Relaxed structures: TiSTe

One point defect at a time was put into a sheet of strained TiSTe: Ti vacancy; Ti-on-Te antisite. The perfect cell has 36 atoms. Its lattice was held, and the atoms relaxed.

A sheet of TiSTe, under +1% of biaxial strain in its plane, relaxed in PBE:
36
Lattice="10.8913 6.2881 0 -10.8913 6.2881 0 0 0 16.1646" pbc="T T F"
Te -1.815 1.048 6.533
Te 1.815 1.048 6.533
Te -7.261 4.192 6.533
Te -3.63 4.192 6.533
Te 0 4.192 6.533
Te 3.63 4.192 6.533
Te 7.261 4.192 6.533
Te -5.446 7.336 6.533
Te -1.815 7.336 6.533
Te 1.815 7.336 6.533
Te 5.446 7.336 6.533
Te 0 10.48 6.533
Ti 0 0 8.419
Ti -5.446 3.144 8.419
Ti -1.815 3.144 8.419
Ti 1.815 3.144 8.419
Ti 5.446 3.144 8.419
Ti -7.261 6.288 8.419
Ti -3.63 6.288 8.419
Ti 0 6.288 8.419
Ti 3.63 6.288 8.419
Ti 7.261 6.288 8.419
Ti -1.815 9.432 8.419
Ti 1.815 9.432 8.419
S -3.63 2.096 9.609
S 0 2.096 9.609
S 3.63 2.096 9.609
S -9.076 5.24 9.609
S -5.446 5.24 9.609
S -1.815 5.24 9.609
S 1.815 5.24 9.609
S 5.446 5.24 9.609
S 9.076 5.24 9.609
S -3.63 8.384 9.609
S 0 8.384 9.609
S 3.63 8.384 9.609

A neutral Ti vacancy in a sheet of TiSTe, under +1% of biaxial strain in its plane, 36-atom cell, relaxed in PBE:
35
Lattice="10.8913 6.2881 0 -10.8913 6.2881 0 0 0 16.1646" pbc="T T F"
Te -1.949 1.126 6.514
Te 1.949 1.126 6.514
Te -7.267 4.195 6.53
Te -3.622 4.163 6.504
Te 0 4.185 6.53
Te 3.622 4.163 6.504
Te 7.267 4.195 6.53
Te -5.475 7.343 6.504
Te 5.475 7.343 6.504
Te -1.795 7.358 6.504
Te 1.795 7.358 6.504
Te 0 10.325 6.514
Ti -5.463 3.154 8.42
Ti 5.463 3.154 8.42
Ti -3.63 6.288 8.405
Ti 0 6.268 8.42
Ti 3.63 6.288 8.405
Ti -1.755 3.09 8.478
Ti 1.755 3.09 8.478
Ti -7.338 6.263 8.478
Ti 7.338 6.263 8.478
Ti -1.798 9.512 8.478
Ti 1.798 9.512 8.478
S -3.647 2.106 9.61
S 3.647 2.106 9.61
S 0 2.184 9.626
S -9 5.196 9.626
S -5.424 5.237 9.587
S 5.424 5.237 9.587
S 9 5.196 9.626
S -1.823 5.26 9.587
S 1.823 5.26 9.587
S -3.644 8.367 9.587
S 0 8.365 9.61
S 3.644 8.367 9.587

A neutral Ti-on-Te antisite in a sheet of TiSTe, under +1% of biaxial strain in its plane, 36-atom cell, relaxed in PBE:
36
Lattice="10.8913 6.2881 0 -10.8913 6.2881 0 0 0 16.1646" pbc="T T F"
Te -1.707 1.024 6.528
Te -3.625 4.18 6.474
Te 7.214 4.174 6.495
Te -1.839 7.288 6.461
Te 1.798 7.361 6.473
Te 5.384 7.354 6.459
Te 0.025 10.601 6.528
Te 0.141 3.899 6.567
Te 3.541 4.002 6.57
Te -7.456 4.481 6.567
Te -5.653 7.366 6.573
Ti -8.533 7.644 6.602
Ti -5.489 3.221 8.318
Ti 0.036 6.227 8.319
Ti 7.228 6.289 8.334
Ti -1.838 9.418 8.335
Ti -1.874 3.113 8.421
Ti -3.654 6.251 8.371
Ti 3.577 6.301 8.367
Ti 1.75 9.411 8.42
Ti 5.471 3.168 8.486
Ti 10.865 6.282 8.561
Ti 1.85 3.065 8.685
Ti -7.32 6.371 8.689
S -1.82 5.228 9.542
S -0.047 8.336 9.544
S 3.609 8.398 9.539
S 7.186 8.382 9.543
S -5.408 5.203 9.629
S 9.006 5.21 9.585
S 1.794 5.303 9.626
S 5.421 5.286 9.57
S -3.611 8.356 9.572
S -0.083 2.08 9.716
S 1.751 11.477 9.717
S 3.725 2.161 9.87
